Relaxed structures: ZrGeO4

Hydrostatic pressure was applied to ZrGeO4. The atoms and the lattice relaxed at each pressure.

ZrGeO4 (I-4m2), at 2 GPa, relaxed in PBEsol (VASP):
{"group": "I-4m2", "cell": {"a": 3.806, "c": 10.21}, "sites": [["Ge", "2a", 0, 0, 0], ["O", "4e", 0, 0, 0.1844], ["O", "4f", 0, 0.5, 0.5373], ["Zr", "2d", 0, 0.5, 0.75]]}

ZrGeO4 (I-4m2), at 4 GPa, relaxed in PBEsol (VASP):
{"group": "I-4m2", "cell": {"a": 3.793, "c": 10.17}, "sites": [["Ge", "2a", 0, 0, 0], ["O", "4e", 0, 0, 0.1845], ["O", "4f", 0, 0.5, 0.5367], ["Zr", "2d", 0, 0.5, 0.75]]}

ZrGeO4 (I-4m2), at 6 GPa, relaxed in PBEsol (VASP):
{"group": "I-4m2", "cell": {"a": 3.782, "c": 10.131}, "sites": [["Ge", "2a", 0, 0, 0], ["O", "4e", 0, 0, 0.1847], ["O", "4f", 0, 0.5, 0.5361], ["Zr", "2d", 0, 0.5, 0.75]]}

ZrGeO4 (I-4m2), at 8 GPa, relaxed in PBEsol (VASP):
{"group": "I-4m2", "cell": {"a": 3.771, "c": 10.092}, "sites": [["Ge", "2a", 0, 0, 0], ["O", "4e", 0, 0, 0.1849], ["O", "4f", 0, 0.5, 0.5356], ["Zr", "2d", 0, 0.5, 0.75]]}
